Relaxed structures: Ta2Ni5

One point defect at a time was put into Ta2Ni5: Ni vacancy (11-fold site); Ta interstitial. The perfect cell has 28 atoms. Its lattice was held, and the atoms relaxed.

Ta2Ni5 (C2/c), relaxed in r2SCAN:
{"group": "C2/c", "cell": {"a": 8.096, "b": 10.935, "c": 5.015, "beta": 128.28}, "sites": [["Ni", "4e", 0, 0.0001, 0.25], ["Ni", "4e", 0, 0.2222, 0.75], ["Ni", "4e", 0, 0.2222, 0.25], ["Ni", "8f", 0.2223, 0.3705, 0.7223], ["Ta", "8f", 0.1823, 0.3989, 0.1822]]}

Ta2Ni5 (C2/c), relaxed in PBEsol:
{"group": "C2/c", "cell": {"a": 8.073, "b": 10.898, "c": 5.0, "beta": 128.27}, "sites": [["Ni", "4e", 0, 0.0001, 0.25], ["Ni", "4e", 0, 0.2222, 0.75], ["Ni", "4e", 0, 0.2222, 0.25], ["Ni", "8f", 0.2219, 0.3705, 0.7219], ["Ta", "8f", 0.1826, 0.3988, 0.1826]]}

Ta2Ni5 (C2/c), relaxed in r2SCAN+rVV10:
{"group": "C2/c", "cell": {"a": 8.072, "b": 10.899, "c": 5.0, "beta": 128.27}, "sites": [["Ni", "4e", 0, 0.0001, 0.25], ["Ni", "4e", 0, 0.2221, 0.75], ["Ni", "4e", 0, 0.2221, 0.25], ["Ni", "8f", 0.2225, 0.3702, 0.7225], ["Ta", "8f", 0.182, 0.3989, 0.182]]}

A neutral Ni vacancy (11-fold site) in Ta2Ni5 (C2/c), 28-atom cell, relaxed in r2SCAN:
27
Lattice="-3.1776 5.4674 -2.5075 -3.1776 -5.4674 -2.5075 -6.3553 0 5.015" pbc="T T T"
Ni -6.352 0.015 -3.755
Ta -4.34 -1.085 -2.514
Ni -4.683 1.498 -2.454
Ni -3.221 -3.037 -1.29
Ni -6.355 -2.436 -1.254
Ni -6.355 0.01 -1.254
Ni -3.17 3.041 -1.254
Ni -8.027 1.498 -0.053
Ta -5.184 -4.371 0.017
Ni -7.748 -4.093 0.012
Ni -10.938 -1.415 -0.008
Ni -4.583 -1.437 0.014
Ta -8.37 -1.085 0.006
Ta -2.045 -1.149 0.021
Ta -10.679 1.114 0.008
Ta -4.349 1.096 -0.017
Ni -1.785 1.374 -0.012
Ni -4.95 4.03 -0.014
Ta -7.488 4.318 -0.021
Ni -6.359 0.015 1.248
Ni -9.533 -3.042 1.254
Ni -6.363 -2.427 1.254
Ni -6.312 2.431 1.29
Ni -9.533 3.025 1.254
Ni -8.128 -1.415 2.516
Ta -8.387 1.114 2.5
Ni -6.355 -0.017 3.761

A neutral Ni vacancy (11-fold site) in Ta2Ni5 (C2/c), 28-atom cell, relaxed in PBEsol:
27
Lattice="-3.169 5.4488 -2.5 -3.169 -5.4488 -2.5 -6.338 0 5" pbc="T T T"
Ni -6.337 0.013 -3.745
Ta -4.328 -1.077 -2.506
Ni -4.669 1.496 -2.444
Ni -3.214 -3.028 -1.284
Ni -6.338 -2.428 -1.25
Ni -6.338 0.013 -1.25
Ni -3.155 3.03 -1.248
Ni -8.007 1.496 -0.056
Ta -5.168 -4.354 0.015
Ni -7.725 -4.082 0.013
Ni -10.905 -1.409 -0.01
Ni -4.569 -1.436 0.014
Ta -8.348 -1.077 0.006
Ta -2.036 -1.15 0.024
Ta -10.65 1.109 0.013
Ta -4.339 1.094 -0.015
Ni -1.782 1.366 -0.013
Ni -4.938 4.013 -0.014
Ta -7.471 4.299 -0.024
Ni -9.507 -3.03 1.25
Ni -6.352 -2.419 1.248
Ni -6.339 0.013 1.245
Ni -9.507 3.017 1.25
Ni -6.293 2.421 1.284
Ni -8.109 -1.409 2.51
Ta -8.364 1.109 2.487
Ni -6.338 -0.015 3.75

A neutral Ni vacancy (11-fold site) in Ta2Ni5 (C2/c), 28-atom cell, relaxed in r2SCAN+rVV10:
27
Lattice="-3.1685 5.4496 -2.4998 -3.1685 -5.4496 -2.4998 -6.3371 0 4.9995" pbc="T T T"
Ni -6.335 0.014 -3.745
Ta -4.325 -1.078 -2.506
Ni -4.676 1.5 -2.444
Ni -3.215 -3.028 -1.286
Ni -6.337 -2.427 -1.25
Ni -6.337 0.012 -1.25
Ni -3.157 3.032 -1.249
Ni -7.998 1.5 -0.055
Ta -5.169 -4.356 0.017
Ni -7.727 -4.078 0.013
Ni -10.908 -1.414 -0.01
Ni -4.572 -1.438 0.015
Ta -8.349 -1.078 0.006
Ta -2.041 -1.147 0.023
Ta -10.644 1.107 0.011
Ta -4.337 1.093 -0.017
Ni -1.779 1.371 -0.013
Ni -4.933 4.012 -0.015
Ta -7.464 4.303 -0.023
Ni -9.506 -3.034 1.25
Ni -6.349 -2.418 1.249
Ni -6.339 0.014 1.245
Ni -9.506 3.017 1.25
Ni -6.291 2.421 1.286
Ni -8.104 -1.414 2.509
Ta -8.367 1.107 2.489
Ni -6.337 -0.015 3.75

A neutral Ta interstitial in Ta2Ni5 (C2/c), 28-atom cell, relaxed in r2SCAN:
29
Lattice="-3.1776 5.4674 -2.5075 -3.1776 -5.4674 -2.5075 -6.3553 0 5.015" pbc="T T T"
Ni -6.355 0.031 -3.761
Ta -4.653 -1.457 -2.7
Ni -4.603 1.366 -2.582
Ta -4.88 4.01 -2.315
Ni -3.178 -2.994 -1.254
Ta -3.178 -0.032 -1.254
Ni -6.412 2.426 -1.258
Ni -3.178 2.81 -1.254
Ni -6.281 0.001 -1.246
Ni -6.388 -2.412 -1.137
Ni -11.011 -1.372 -0.071
Ni -8.108 1.429 -0.081
Ta -5.191 -4.348 -0.004
Ta -8.396 -1.036 0.027
Ta -10.697 1.119 0.004
Ta -7.492 4.431 -0.027
Ni -7.78 -4.039 0.081
Ni -4.577 -1.418 0.053
Ni -1.752 1.366 0.074
Ni -4.877 4.095 0.071
Ta -4.625 1.378 0.219
Ni -9.5 3.055 1.137
Ni -9.476 -3.041 1.258
Ni -6.355 -2.413 1.254
Ni -6.355 -0.023 1.254
Ni -6.355 2.572 1.254
Ta -8.085 1.378 2.289
Ni -8.134 -1.418 2.455
Ni -6.429 0.001 3.754

A neutral Ta interstitial in Ta2Ni5 (C2/c), 28-atom cell, relaxed in PBEsol:
29
Lattice="-3.169 5.4488 -2.5 -3.169 -5.4488 -2.5 -6.338 0 5" pbc="T T T"
Ni -6.338 0.03 -3.75
Ta -4.636 -1.448 -2.686
Ni -4.59 1.365 -2.575
Ta -4.871 4.001 -2.314
Ni -6.393 2.417 -1.254
Ni -3.169 -2.984 -1.25
Ni -6.268 0.001 -1.243
Ta -3.169 -0.03 -1.25
Ni -3.169 2.806 -1.25
Ni -6.371 -2.404 -1.135
Ni -10.977 -1.371 -0.069
Ni -8.087 1.425 -0.08
Ta -5.176 -4.335 -0.003
Ta -8.373 -1.033 0.025
Ta -10.669 1.114 0.003
Ta -7.472 4.416 -0.025
Ni -7.758 -4.024 0.08
Ni -4.566 -1.413 0.054
Ni -1.748 1.365 0.075
Ni -4.868 4.077 0.069
Ta -4.609 1.371 0.214
Ni -9.474 3.045 1.135
Ni -6.338 -2.406 1.25
Ni -6.338 -0.024 1.25
Ni -6.338 2.561 1.25
Ni -9.452 -3.032 1.254
Ta -8.067 1.371 2.286
Ni -8.11 -1.413 2.446
Ni -6.408 0.001 3.743

A neutral Ta interstitial in Ta2Ni5 (C2/c), 28-atom cell, relaxed in r2SCAN+rVV10:
29
Lattice="-3.1685 5.4496 -2.4998 -3.1685 -5.4496 -2.4998 -6.3371 0 4.9995" pbc="T T T"
Ni -6.337 0.032 -3.75
Ta -4.639 -1.449 -2.692
Ni -4.59 1.363 -2.573
Ta -4.867 4 -2.307
Ni -6.393 2.417 -1.255
Ni -3.169 -2.984 -1.25
Ni -6.263 0.001 -1.242
Ta -3.169 -0.032 -1.25
Ni -3.169 2.803 -1.25
Ni -6.368 -2.404 -1.134
Ni -10.981 -1.37 -0.071
Ni -8.083 1.427 -0.082
Ta -5.177 -4.335 -0.005
Ta -8.374 -1.033 0.027
Ta -10.665 1.115 0.005
Ta -7.469 4.417 -0.027
Ni -7.76 -4.023 0.082
Ni -4.565 -1.415 0.052
Ni -1.747 1.363 0.073
Ni -4.862 4.08 0.071
Ta -4.61 1.372 0.218
Ni -9.474 3.046 1.134
Ni -6.337 -2.404 1.25
Ni -6.337 -0.023 1.25
Ni -6.337 2.562 1.25
Ni -9.45 -3.032 1.255
Ta -8.064 1.372 2.282
Ni -8.109 -1.415 2.448
Ni -6.411 0.001 3.742
